Relaxed structures: LuVO4

The amount of Se in LuVO4 was varied, by putting it in place of one O atom in cells of 24 and 12 atoms. In each cell the atoms and the lattice relaxed.

LuVO4 (I41/a), relaxed in r2SCAN+SOC (our DFT code):
{"group": "I4_1/a", "origin": 2, "cell": {"a": 4.968, "c": 10.985}, "sites": [["Lu", "4a", 0, 0.25, 0.125], ["O", "16f", 0.1504, 0.4939, 0.2938], ["V", "4b", 0, 0.25, 0.625]]}

LuVO4 (I41/a), relaxed in optB88-vdW (CP2K):
{"group": "I4_1/a", "origin": 2, "cell": {"a": 4.987, "c": 11.066}, "sites": [["Lu", "4a", 0, 0.25, 0.125], ["O", "16f", 0.1506, 0.4924, 0.2938], ["V", "4b", 0, 0.25, 0.625]]}

Se substituting for O in LuVO4 (I41/a), 6.25% Se, relaxed in HSE06 (our DFT code):
24
Lattice="-2.5447 2.6021 -5.7179 2.4588 -2.4291 -5.5997 -5.1254 -5.1526 0.0401" pbc="T T T"
Lu -5.101 -4.935 -11.184
V -2.849 -2.759 -10.939
O -3.848 -4.114 -9.458
O -1.28 -0.52 -9.364
Lu -0.125 -2.221 -8.641
Lu -5.175 -2.472 -8.458
O -3.285 -1.283 -7.724
O -1.789 1.473 -7.676
O -3.423 -6.18 -7.584
O -2.003 -3.71 -7.545
O -0.822 -1.095 -6.61
O -4.426 -3.724 -6.471
V -5.144 -5.047 -5.657
Lu -2.523 -2.54 -5.649
O -3.899 -5.802 -4.779
O -1.307 0.852 -4.766
O -1.573 -4.366 -4.652
O -3.802 -0.849 -4.657
O -1.222 -1.793 -3.824
O -3.777 -3.301 -3.623
V -5.091 -2.545 -2.851
V -0.082 -2.457 -2.748
Se -1.866 -1.357 -0.955
O -3.335 -3.987 -0.793

Se substituting for O in LuVO4 (I41/a), 6.25% Se, relaxed in PBEsol (our DFT code):
24
Lattice="-2.5365 2.5823 -5.6238 2.4628 -2.4262 -5.5198 -5.1149 -5.1231 0.0376" pbc="T T T"
Lu -5.087 -4.901 -11.046
V -2.844 -2.771 -10.747
O -3.836 -4.084 -9.32
O -1.262 -0.532 -9.239
Lu -0.117 -2.224 -8.505
Lu -5.16 -2.474 -8.334
O -3.285 -1.321 -7.589
O -1.769 1.463 -7.525
O -3.402 -6.184 -7.418
O -1.947 -3.677 -7.43
O -0.826 -1.128 -6.526
O -4.385 -3.706 -6.408
V -5.129 -5.025 -5.575
Lu -2.53 -2.514 -5.572
O -3.876 -5.782 -4.678
O -1.3 0.871 -4.683
O -1.594 -4.319 -4.597
O -3.771 -0.862 -4.562
O -1.231 -1.76 -3.78
O -3.768 -3.299 -3.587
V -5.077 -2.537 -2.792
V -0.082 -2.452 -2.703
Se -1.849 -1.376 -0.946
O -3.328 -3.976 -0.814

Se substituting for O in LuVO4 (I41/a), 6.25% Se, relaxed in r2SCAN (our DFT code):
24
Lattice="-2.541 2.5932 -5.6604 2.4754 -2.4348 -5.5587 -5.1323 -5.1429 0.0425" pbc="T T T"
Lu -5.093 -4.918 -11.107
V -2.838 -2.768 -10.832
O -3.842 -4.108 -9.375
O -1.261 -0.538 -9.294
Lu -0.107 -2.233 -8.567
Lu -5.169 -2.479 -8.382
O -3.285 -1.314 -7.642
O -1.767 1.464 -7.59
O -3.412 -6.201 -7.481
O -1.967 -3.7 -7.476
O -0.824 -1.116 -6.565
O -4.404 -3.721 -6.434
V -5.144 -5.043 -5.605
Lu -2.533 -2.529 -5.605
O -3.888 -5.804 -4.715
O -1.302 0.868 -4.718
O -1.584 -4.345 -4.621
O -3.789 -0.864 -4.594
O -1.223 -1.774 -3.805
O -3.78 -3.31 -3.598
V -5.094 -2.547 -2.81
V -0.073 -2.463 -2.727
Se -1.854 -1.369 -0.947
O -3.341 -3.988 -0.806

Se substituting for O in LuVO4 (I41/a), 6.25% Se, relaxed in r2SCAN+SOC (our DFT code):
24
Lattice="-2.5408 2.5929 -5.659 2.4742 -2.4335 -5.5564 -5.1304 -5.1407 0.0425" pbc="T T T"
Lu -5.089 -4.916 -11.103
V -2.838 -2.765 -10.828
O -3.842 -4.104 -9.372
O -1.26 -0.539 -9.29
Lu -0.108 -2.232 -8.564
Lu -5.168 -2.477 -8.38
O -3.287 -1.312 -7.639
O -1.766 1.465 -7.588
O -3.413 -6.197 -7.479
O -1.967 -3.697 -7.473
O -0.826 -1.115 -6.564
O -4.402 -3.718 -6.431
V -5.141 -5.041 -5.603
Lu -2.532 -2.527 -5.603
O -3.887 -5.803 -4.715
O -1.302 0.868 -4.716
O -1.585 -4.343 -4.619
O -3.787 -0.864 -4.594
O -1.223 -1.773 -3.804
O -3.779 -3.309 -3.597
V -5.093 -2.545 -2.81
V -0.073 -2.462 -2.726
Se -1.854 -1.365 -0.946
O -3.341 -3.985 -0.806

Se substituting for O in LuVO4 (I41/a), 12.5% Se, relaxed in HSE06 (our DFT code):
12
Lattice="0.0707 5.257 -0.2547 5.0484 0.0672 0.1469 -2.7119 -2.3874 -5.9482" pbc="T T T"
Lu -2.254 2.648 -5.972
V -0.262 -0.066 -5.722
O 1.167 -0.654 -4.968
O -1.552 0.814 -4.962
O -1.26 -1.598 -4.082
O 1.355 2.112 -3.937
V -0.018 2.889 -3.234
Lu 2.273 0.276 -3.085
O -0.795 1.656 -2.473
O 0.667 4.203 -2.339
O 1.716 1.343 -0.922
Se 3.158 4.138 -0.938

Se substituting for O in LuVO4 (I41/a), 12.5% Se, relaxed in PBEsol (our DFT code):
12
Lattice="0.0694 5.1869 -0.2529 5.0488 0.0651 0.1443 -2.7114 -2.3523 -5.8497" pbc="T T T"
Lu -2.281 2.659 -5.903
V -0.263 -0.073 -5.603
O 1.207 -0.666 -4.872
O -1.584 0.854 -4.905
O -1.243 -1.524 -4.025
O 1.339 2.086 -3.881
V -0.037 2.844 -3.151
Lu 2.3 0.286 -3.025
O -0.831 1.556 -2.432
O 0.689 4.153 -2.248
Se 3.186 4.054 -0.956
O 1.711 1.313 -0.942

Se substituting for O in LuVO4 (I41/a), 12.5% Se, relaxed in r2SCAN (our DFT code):
12
Lattice="0.0681 5.2194 -0.2467 5.0663 0.0639 0.1396 -2.7134 -2.3751 -5.8878" pbc="T T T"
Lu -2.282 2.664 -5.93
V -0.26 -0.077 -5.648
O 1.203 -0.673 -4.909
O -1.573 0.842 -4.931
O -1.244 -1.559 -4.051
O 1.352 2.092 -3.893
V -0.028 2.856 -3.173
Lu 2.311 0.282 -3.047
O -0.823 1.577 -2.443
O 0.688 4.175 -2.28
O 1.706 1.327 -0.937
Se 3.196 4.082 -0.948

Se substituting for O in LuVO4 (I41/a), 12.5% Se, relaxed in r2SCAN+SOC (our DFT code):
12
Lattice="0.0673 5.2163 -0.2498 5.0595 0.0631 0.1402 -2.7101 -2.3699 -5.8909" pbc="T T T"
Lu -2.278 2.668 -5.934
V -0.256 -0.069 -5.657
O 1.204 -0.671 -4.916
O -1.567 0.846 -4.933
O -1.247 -1.559 -4.047
O 1.346 2.088 -3.898
V -0.032 2.853 -3.175
Lu 2.309 0.284 -3.05
O -0.827 1.574 -2.444
O 0.689 4.172 -2.285
Se 3.192 4.086 -0.954
O 1.701 1.329 -0.937

Se substituting for O in LuVO4 (I41/a), 12.5% Se, relaxed in optB88-vdW (CP2K):
12
Lattice="0.0766 5.225 -0.2581 5.0785 0.0713 0.1323 -2.7139 -2.3706 -5.9188" pbc="T T T"
Lu -2.271 2.704 -5.975
V -0.239 -0.051 -5.693
O 1.237 -0.67 -4.955
O -1.565 0.871 -4.969
O -1.259 -1.551 -4.048
O 1.342 2.091 -3.937
V -0.034 2.847 -3.177
Lu 2.333 0.289 -3.082
O -0.832 1.542 -2.446
O 0.71 4.181 -2.295
O 1.709 1.339 -0.957
Se 3.224 4.097 -0.98
